Relaxed structures: Si

A uniaxial stress strained pure Si along [001]. Positive strain is tensile. The atoms and the rest of the lattice relaxed, so that the only stress is the imposed one.

Si (Ia-3), relaxed in r2SCANh (VASP):
{"group": "Ia-3", "cell": {"a": 6.629}, "sites": [["Si", "16c", 0.1493, 0.1493, 0.1493]]}

Si (Ia-3), -1.5% uniaxial strain along [001], relaxed in r2SCAN (VASP):
{"group": "Ibca", "cell": {"a": 6.545, "b": 6.661, "c": 6.661}, "sites": [["Si", "16f", 0.1495, 0.1487, 0.1494]]}

Si (Ia-3), -1.5% uniaxial strain along [001], relaxed in PBEsol (Quantum ESPRESSO):
{"group": "Ibca", "cell": {"a": 6.499, "b": 6.614, "c": 6.622}, "sites": [["Si", "16f", 0.1025, 0.1026, 0.3963]]}

Si (Ia-3), -1.5% uniaxial strain along [001], relaxed in SG4 (VASP):
{"group": "Ibca", "cell": {"a": 6.459, "b": 6.58, "c": 6.585}, "sites": [["Si", "16f", 0.1465, 0.1454, 0.1463]]}

Si (Ia-3), -1.5% uniaxial strain along [001], relaxed in TPSS (VASP):
{"group": "Ibca", "cell": {"a": 6.53, "b": 6.646, "c": 6.652}, "sites": [["Si", "16f", 0.1014, 0.1015, 0.3975]]}

Si (Ia-3), -1.5% uniaxial strain along [001], relaxed in r2SCANh (VASP):
{"group": "Ibca", "cell": {"a": 6.53, "b": 6.646, "c": 6.648}, "sites": [["Si", "16f", 0.1006, 0.1006, 0.3986]]}

Si (Ia-3), +1.5% uniaxial strain along [001], relaxed in r2SCAN (VASP):
{"group": "Ibca", "cell": {"a": 6.628, "b": 6.629, "c": 6.744}, "sites": [["Si", "16f", 0.1501, 0.1494, 0.3506]]}

Si (Ia-3), +1.5% uniaxial strain along [001], relaxed in PBEsol (Quantum ESPRESSO):
{"group": "Ibca", "cell": {"a": 6.572, "b": 6.573, "c": 6.697}, "sites": [["Si", "16f", 0.1485, 0.1475, 0.1471]]}

Si (Ia-3), +1.5% uniaxial strain along [001], relaxed in SG4 (VASP):
{"group": "Ibca", "cell": {"a": 6.533, "b": 6.543, "c": 6.656}, "sites": [["Si", "16f", 0.1473, 0.1462, 0.1462]]}

Si (Ia-3), +1.5% uniaxial strain along [001], relaxed in TPSS (VASP):
{"group": "Ibca", "cell": {"a": 6.608, "b": 6.612, "c": 6.729}, "sites": [["Si", "16f", 0.1015, 0.1007, 0.8984]]}

Si (Ia-3), +1.5% uniaxial strain along [001], relaxed in r2SCANh (VASP):
{"group": "Ibca", "cell": {"a": 6.609, "b": 6.614, "c": 6.729}, "sites": [["Si", "16f", 0.1006, 0.1, 0.8992]]}

Si (Ia-3), +3% uniaxial strain along [001], relaxed in r2SCAN (VASP):
{"group": "Ibca", "cell": {"a": 6.612, "b": 6.616, "c": 6.844}, "sites": [["Si", "16f", 0.1507, 0.1494, 0.1494]]}

Si (Ia-3), +3% uniaxial strain along [001], relaxed in PBEsol (Quantum ESPRESSO):
{"group": "Ibca", "cell": {"a": 6.553, "b": 6.557, "c": 6.796}, "sites": [["Si", "16f", 0.1492, 0.1474, 0.1471]]}

Si (Ia-3), +3% uniaxial strain along [001], relaxed in SG4 (VASP):
{"group": "Ibca", "cell": {"a": 6.517, "b": 6.522, "c": 6.755}, "sites": [["Si", "16f", 0.1485, 0.1466, 0.1464]]}

Si (Ia-3), +3% uniaxial strain along [001], relaxed in TPSS (VASP):
{"group": "Ibca", "cell": {"a": 6.583, "b": 6.596, "c": 6.829}, "sites": [["Si", "16f", 0.1015, 0.1002, 0.8981]]}

Si (Ia-3), +3% uniaxial strain along [001], relaxed in r2SCANh (VASP):
{"group": "Ibca", "cell": {"a": 6.596, "b": 6.599, "c": 6.828}, "sites": [["Si", "16f", 0.1006, 0.0994, 0.8993]]}

Si (Ia-3), +3% uniaxial strain along [001], other dimensions held, relaxed in r2SCAN (VASP):
{"group": "Ibca", "cell": {"a": 6.644, "b": 6.644, "c": 6.844}, "sites": [["Si", "16f", 0.1507, 0.1497, 0.1496]]}

Si (Ia-3), +3% uniaxial strain along [001], other dimensions held, relaxed in PBEsol (Quantum ESPRESSO):
{"group": "Ibca", "cell": {"a": 6.598, "b": 6.598, "c": 6.796}, "sites": [["Si", "16f", 0.1493, 0.1479, 0.1475]]}

Si (Ia-3), +3% uniaxial strain along [001], other dimensions held, relaxed in SG4 (VASP):
{"group": "Ibca", "cell": {"a": 6.558, "b": 6.558, "c": 6.755}, "sites": [["Si", "16f", 0.1486, 0.1471, 0.1467]]}

Si (Ia-3), +3% uniaxial strain along [001], other dimensions held, relaxed in TPSS (VASP):
{"group": "Ibca", "cell": {"a": 6.63, "b": 6.63, "c": 6.829}, "sites": [["Si", "16f", 0.15, 0.1488, 0.1487]]}

Si (Ia-3), +3% uniaxial strain along [001], other dimensions held, relaxed in r2SCANh (VASP):
{"group": "Ibca", "cell": {"a": 6.629, "b": 6.629, "c": 6.828}, "sites": [["Si", "16f", 0.1507, 0.1497, 0.1496]]}
